Relaxed structures: CsZnSbCl6

In CsZnSbCl6, a fraction x of the Cl atoms was replaced by Br. Every composition used one cell of 9 atoms with 6 of these sites, and the atoms and the lattice relaxed.

CsZnSbCl6 (P312), relaxed in r2SCAN+D3(BJ) (our DFT code):
{"group": "P312", "cell": {"a": 6.647, "c": 7.746}, "sites": [["Cl", "6l", 0.0222, 0.3794, 0.6882], ["Cs", "1a", 0, 0, 0], ["Sb", "1f", "2/3", "1/3", 0.5], ["Zn", "1d", "1/3", "2/3", 0.5]]}

CsZnSbCl6 (P312), relaxed in SCAN+rVV10 (VASP):
{"group": "P312", "cell": {"a": 6.619, "c": 7.71}, "sites": [["Cl", "6l", 0.0229, 0.3787, 0.6889], ["Cs", "1a", 0, 0, 0], ["Sb", "1f", "2/3", "1/3", 0.5], ["Zn", "1d", "1/3", "2/3", 0.5]]}

CsZnSbBrCl5 (P1), unstable to distortion according to a learned potential, relaxed in PBEsol (our DFT code):
9
Lattice="6.5679 -0.0149 -0.2383 -3.297 5.9251 0.1358 -0.2723 0.0224 7.7341" pbc="T T T"
Cs 6.343 -0.007 -0.186
Cl 0.93 2.299 2.339
Cl 0.656 5.764 2.404
Cl -2.15 3.805 2.496
Sb 3.165 1.965 3.741
Zn -0.114 3.96 3.827
Cl 1.943 3.781 5.178
Cl -1.143 2.288 5.315
Br -0.932 5.799 5.548

CsZnSbBr4Cl2 (C2), relaxed in PBEsol (our DFT code):
{"group": "C2", "cell": {"a": 6.733, "b": 12.113, "c": 7.926, "beta": 93.91}, "sites": [["Br", "4c", 0.1163, 0.4926, 0.3003], ["Br", "4c", 0.1481, 0.1929, 0.2954], ["Cl", "4c", 0.1866, 0.8229, 0.3292], ["Cs", "2a", 0, 0.978, 0], ["Sb", "2b", 0, 0.6686, 0.5], ["Zn", "2b", 0, 0.3366, 0.5]]}

CsZnSbBr4Cl2 (C2), relaxed in r2SCAN+D3(BJ) (our DFT code):
{"group": "C2", "cell": {"a": 6.669, "b": 12.222, "c": 7.96, "beta": 95.01}, "sites": [["Br", "4c", 0.1132, 0.4929, 0.2971], ["Br", "4c", 0.142, 0.1927, 0.2924], ["Cl", "4c", 0.179, 0.8237, 0.3331], ["Cs", "2a", 0, 0.9766, 0], ["Sb", "2b", 0, 0.6669, 0.5], ["Zn", "2b", 0, 0.3378, 0.5]]}

CsZnSbBr4Cl2 (C2), relaxed in SCAN+rVV10 (VASP):
{"group": "C2", "cell": {"a": 6.613, "b": 12.257, "c": 7.921, "beta": 95.61}, "sites": [["Br", "4c", 0.1088, 0.4918, 0.2939], ["Br", "4c", 0.1373, 0.1932, 0.2911], ["Cl", "4c", 0.1744, 0.8239, 0.3342], ["Cs", "2a", 0, 0.9766, 0], ["Sb", "2b", 0, 0.6663, 0.5], ["Zn", "2b", 0, 0.3392, 0.5]]}

CsZnSbBr5Cl (P1), relaxed in PBEsol (our DFT code):
9
Lattice="7.0147 -0.0182 0.1637 -3.5233 5.9229 -0.0593 0.1875 0.0298 8.0021" pbc="T T T"
Cs 3.329 5.896 0.223
Br -1.919 3.791 2.345
Br 1.374 2.292 2.431
Cl 0.969 5.808 2.635
Zn 0.109 3.965 3.989
Sb 3.611 1.982 4.092
Br -1.062 2.185 5.466
Br -0.927 5.797 5.543
Br 2.184 3.867 5.583

CsZnSbBr6 (P312), relaxed in PBEsol (our DFT code):
{"group": "P312", "cell": {"a": 6.983, "c": 8.084}, "sites": [["Br", "6l", 0.0217, 0.3778, 0.6911], ["Cs", "1a", 0, 0, 0], ["Sb", "1f", "2/3", "1/3", 0.5], ["Zn", "1d", "1/3", "2/3", 0.5]]}

CsZnSbBr6 (P312), relaxed in r2SCAN+D3(BJ) (our DFT code):
{"group": "P312", "cell": {"a": 6.991, "c": 8.122}, "sites": [["Br", "6l", 0.0207, 0.3752, 0.6914], ["Cs", "1a", 0, 0, 0], ["Sb", "1f", "2/3", "1/3", 0.5], ["Zn", "1d", "1/3", "2/3", 0.5]]}

CsZnSbBr6 (P312), relaxed in SCAN+rVV10 (VASP):
{"group": "P312", "cell": {"a": 6.975, "c": 8.1}, "sites": [["Br", "6l", 0.0215, 0.3749, 0.6917], ["Cs", "1a", 0, 0, 0], ["Sb", "1f", "2/3", "1/3", 0.5], ["Zn", "1d", "1/3", "2/3", 0.5]]}
